Relaxed structures: Ta2NbW4

One point defect at a time was put into Ta2NbW4: Nb-on-Ta antisite (14-fold site); W-on-Ta antisite (14-fold site); W vacancy (site 3 of 4). The perfect cell has 28 atoms. Its lattice was held, and the atoms relaxed.

Ta2NbW4 (Cm), relaxed in r2SCAN+D3(BJ):
{"group": "Cm", "cell": {"a": 4.547, "b": 3.191, "c": 16.056, "beta": 98.14}, "sites": [["Nb", "2a", 0.1441, 0, 0.2886], ["Ta", "2a", 0.0688, 0.5, 0.1367], ["Ta", "2a", 0.287, 0, 0.5747], ["W", "2a", 0.2157, 0.5, 0.4317], ["W", "2a", 0.3591, 0.5, 0.7184], ["W", "2a", 0.4282, 0, 0.8561], ["W", "2a", 0.4971, 0.5, 0.9938]]}

A neutral Nb-on-Ta antisite (14-fold site) in Ta2NbW4 (Cm), 28-atom cell, relaxed in r2SCAN:
28
Lattice="3.2029 4.5665 0 3.2029 -4.5665 0 0 2.2832 -15.9612" pbc="T T T"
Nb 3.203 0.002 -13.78
Ta 1.601 2.285 -13.786
Ta 4.804 2.285 -13.786
Ta 3.203 4.569 -13.787
Nb 1.604 -0.001 -11.353
Nb 4.801 -0.001 -11.353
Nb 3.203 -2.29 -11.346
Nb 3.203 2.288 -11.345
W 3.203 -0.001 -9.067
W 1.601 2.282 -9.064
W 4.804 2.282 -9.064
W 3.203 4.565 -9.067
Ta 3.203 -2.285 -6.786
Ta 1.601 -0.002 -6.785
Ta 4.804 -0.002 -6.785
Ta 3.203 2.281 -6.785
W 3.203 0 -4.494
W 1.601 2.283 -4.492
W 4.804 2.283 -4.492
W 3.203 4.566 -4.493
W 3.203 -2.282 -2.299
W 1.601 0.001 -2.3
W 4.804 0.001 -2.3
W 3.203 2.284 -2.301
W 3.203 0.007 -0.109
W 1.599 2.284 -0.102
W 4.806 2.284 -0.102
W 3.203 4.562 -0.109

A neutral Nb-on-Ta antisite (14-fold site) in Ta2NbW4 (Cm), 28-atom cell, relaxed in PBEsol:
28
Lattice="3.188 4.5355 0 3.188 -4.5355 0 0 2.2678 -15.87" pbc="T T T"
Nb 3.188 0.001 -13.694
Ta 1.594 2.269 -13.698
Ta 4.782 2.269 -13.698
Ta 3.188 4.537 -13.698
Nb 3.188 -2.273 -11.286
Nb 1.597 0 -11.292
Nb 4.779 0 -11.292
Nb 3.188 2.273 -11.286
W 3.188 0 -9.024
W 1.594 2.267 -9.021
W 4.782 2.267 -9.021
W 3.188 4.535 -9.023
Ta 3.188 -2.269 -6.752
Ta 1.594 -0.001 -6.751
Ta 4.782 -0.001 -6.751
Ta 3.188 2.267 -6.751
W 3.188 0 -4.471
W 1.594 2.267 -4.47
W 4.782 2.267 -4.47
W 3.188 4.535 -4.471
W 3.188 -2.267 -2.283
W 1.594 0 -2.284
W 4.782 0 -2.284
W 3.188 2.268 -2.284
W 3.188 0.005 -0.099
W 1.592 2.269 -0.093
W 4.784 2.269 -0.093
W 3.188 4.532 -0.099

A neutral Nb-on-Ta antisite (14-fold site) in Ta2NbW4 (Cm), 28-atom cell, relaxed in r2SCAN+D3(BJ):
28
Lattice="3.1913 4.5473 0 3.1913 -4.5473 0 0 2.2736 -15.8944" pbc="T T T"
Nb 3.191 0.002 -13.717
Ta 1.596 2.276 -13.723
Ta 4.787 2.276 -13.723
Ta 3.191 4.549 -13.724
Nb 3.191 -2.281 -11.301
Nb 1.599 -0.001 -11.308
Nb 4.784 -0.001 -11.308
Nb 3.191 2.279 -11.3
W 3.191 -0.001 -9.033
W 1.596 2.273 -9.03
W 4.787 2.273 -9.03
W 3.191 4.546 -9.033
Ta 3.191 -2.275 -6.76
Ta 1.595 -0.002 -6.76
Ta 4.787 -0.002 -6.76
Ta 3.191 2.272 -6.76
W 3.191 0 -4.477
W 1.596 2.273 -4.475
W 4.787 2.273 -4.475
W 3.191 4.547 -4.477
W 3.191 -2.272 -2.288
W 1.596 0.001 -2.289
W 4.787 0.001 -2.289
W 3.191 2.275 -2.289
W 3.191 0.006 -0.104
W 1.593 2.275 -0.097
W 4.789 2.275 -0.097
W 3.191 4.543 -0.104

A neutral W-on-Ta antisite (14-fold site) in Ta2NbW4 (Cm), 28-atom cell, relaxed in r2SCAN:
28
Lattice="3.2029 4.5665 0 3.2029 -4.5665 0 0 2.2832 -15.9612" pbc="T T T"
W 3.203 0.002 -13.788
Ta 1.601 2.285 -13.78
Ta 4.804 2.285 -13.78
Ta 3.203 4.569 -13.782
Nb 3.203 -2.285 -11.359
Nb 1.614 -0.001 -11.385
Nb 4.792 -0.001 -11.385
Nb 3.203 2.284 -11.359
W 3.203 -0.001 -9.08
W 1.601 2.282 -9.077
W 4.804 2.282 -9.077
W 3.203 4.565 -9.074
Ta 3.203 -2.285 -6.792
Ta 1.601 -0.002 -6.788
Ta 4.805 -0.002 -6.788
Ta 3.203 2.281 -6.789
W 3.203 -0.002 -4.49
W 1.602 2.282 -4.486
W 4.804 2.282 -4.486
W 3.203 4.567 -4.489
W 3.203 -2.282 -2.287
W 1.602 0.001 -2.288
W 4.804 0.001 -2.288
W 3.203 2.284 -2.295
W 1.611 -2.282 -0.075
W 4.795 -2.282 -0.075
W 3.203 0.007 -0.096
W 3.203 4.561 -0.096

A neutral W-on-Ta antisite (14-fold site) in Ta2NbW4 (Cm), 28-atom cell, relaxed in PBEsol:
28
Lattice="3.188 4.5355 0 3.188 -4.5355 0 0 2.2678 -15.87" pbc="T T T"
W 3.188 0.002 -13.699
Ta 1.594 2.27 -13.692
Ta 4.782 2.27 -13.692
Ta 3.188 4.538 -13.694
Nb 3.188 -2.269 -11.299
Nb 1.605 -0.001 -11.321
Nb 4.771 -0.001 -11.321
Nb 3.188 2.267 -11.3
W 3.188 -0.001 -9.034
W 1.594 2.267 -9.032
W 4.782 2.267 -9.032
W 3.188 4.534 -9.029
Ta 3.188 -2.27 -6.757
Ta 1.594 -0.002 -6.754
Ta 4.782 -0.002 -6.754
Ta 3.188 2.266 -6.755
W 3.188 -0.002 -4.468
W 1.594 2.267 -4.465
W 4.782 2.267 -4.465
W 3.188 4.536 -4.468
W 3.188 -2.267 -2.272
W 1.594 0.001 -2.273
W 4.782 0.001 -2.273
W 3.188 2.268 -2.279
W 1.602 -2.266 -0.068
W 4.774 -2.266 -0.068
W 3.188 0.006 -0.087
W 3.188 4.532 -0.088

A neutral W-on-Ta antisite (14-fold site) in Ta2NbW4 (Cm), 28-atom cell, relaxed in r2SCAN+D3(BJ):
28
Lattice="3.1913 4.5473 0 3.1913 -4.5473 0 0 2.2736 -15.8944" pbc="T T T"
W 3.191 0.002 -13.726
Ta 1.596 2.276 -13.717
Ta 4.787 2.276 -13.717
Ta 3.191 4.55 -13.719
Nb 3.191 -2.275 -11.313
Nb 1.607 -0.001 -11.338
Nb 4.775 -0.001 -11.338
Nb 3.191 2.274 -11.313
W 3.191 -0.001 -9.045
W 1.595 2.273 -9.042
W 4.787 2.273 -9.042
W 3.191 4.546 -9.039
Ta 3.191 -2.275 -6.766
Ta 1.595 -0.002 -6.763
Ta 4.788 -0.002 -6.763
Ta 3.191 2.272 -6.764
W 3.191 -0.002 -4.473
W 1.596 2.273 -4.47
W 4.787 2.273 -4.47
W 3.191 4.547 -4.473
W 3.191 -2.272 -2.276
W 1.596 0.001 -2.277
W 4.787 0.001 -2.277
W 3.191 2.274 -2.285
W 1.604 -2.272 -0.071
W 4.778 -2.272 -0.071
W 3.191 0.007 -0.092
W 3.191 4.542 -0.092

A neutral W vacancy (site 3 of 4) in Ta2NbW4 (Cm), 28-atom cell, relaxed in r2SCAN:
27
Lattice="3.2029 4.5665 0 3.2029 -4.5665 0 0 2.2832 -15.9612" pbc="T T T"
Ta 3.203 0 -13.79
Ta 1.603 2.283 -13.81
Ta 4.803 2.283 -13.81
Ta 3.203 4.567 -13.795
Nb 3.203 -2.279 -11.351
Nb 1.602 -0.001 -11.343
Nb 4.804 -0.001 -11.343
Nb 3.203 2.278 -11.341
W 3.203 -0.001 -9.021
W 1.601 2.283 -9.033
W 4.805 2.283 -9.033
W 3.203 4.567 -9.047
Ta 3.203 -2.316 -6.754
Ta 3.203 2.316 -6.753
Ta 1.637 0.001 -6.694
Ta 4.768 0.001 -6.694
W 1.601 2.284 -4.5
W 4.805 2.284 -4.5
W 3.203 4.567 -4.469
W 1.626 0 -2.364
W 4.779 0 -2.364
W 3.203 -2.268 -2.333
W 3.203 2.268 -2.334
W 3.203 4.568 -0.16
W 3.203 -0.001 -0.138
W 1.601 2.284 -0.133
W 4.804 2.284 -0.133

A neutral W vacancy (site 3 of 4) in Ta2NbW4 (Cm), 28-atom cell, relaxed in PBEsol:
27
Lattice="3.188 4.5355 0 3.188 -4.5355 0 0 2.2678 -15.87" pbc="T T T"
Ta 3.188 0 -13.703
Ta 1.596 2.267 -13.721
Ta 4.78 2.267 -13.721
Ta 3.188 4.535 -13.705
Nb 3.188 -2.263 -11.288
Nb 1.594 0 -11.28
Nb 4.782 0 -11.28
Nb 3.188 2.262 -11.28
W 3.188 -0.001 -8.978
W 1.594 2.268 -8.986
W 4.782 2.268 -8.986
W 3.188 4.537 -9.001
Ta 3.188 -2.296 -6.718
Ta 1.627 0.001 -6.663
Ta 4.749 0.001 -6.663
Ta 3.188 2.298 -6.719
W 1.594 2.268 -4.478
W 4.782 2.268 -4.478
W 3.188 4.536 -4.449
W 1.621 -0.001 -2.35
W 4.755 -0.001 -2.35
W 3.188 -2.256 -2.317
W 3.188 2.255 -2.319
W 3.188 4.537 -0.151
W 3.188 -0.001 -0.131
W 1.594 2.268 -0.126
W 4.782 2.268 -0.126

A neutral W vacancy (site 3 of 4) in Ta2NbW4 (Cm), 28-atom cell, relaxed in r2SCAN+D3(BJ):
27
Lattice="3.1913 4.5473 0 3.1913 -4.5473 0 0 2.2736 -15.8944" pbc="T T T"
Ta 3.191 0 -13.727
Ta 1.597 2.273 -13.747
Ta 4.786 2.273 -13.747
Ta 3.191 4.548 -13.732
Nb 3.191 -2.269 -11.305
Nb 1.596 -0.001 -11.298
Nb 4.787 -0.001 -11.298
Nb 3.191 2.268 -11.296
W 3.191 -0.001 -8.987
W 1.595 2.273 -8.997
W 4.787 2.273 -8.997
W 3.191 4.548 -9.012
Ta 3.191 -2.306 -6.728
Ta 1.633 0.001 -6.666
Ta 4.75 0.001 -6.666
Ta 3.191 2.306 -6.728
W 1.595 2.274 -4.484
W 4.787 2.274 -4.484
W 3.191 4.548 -4.453
W 1.622 0 -2.356
W 4.76 0 -2.356
W 3.191 -2.26 -2.323
W 3.191 2.259 -2.324
W 3.191 4.549 -0.155
W 3.191 -0.001 -0.134
W 1.596 2.274 -0.129
W 4.787 2.274 -0.129
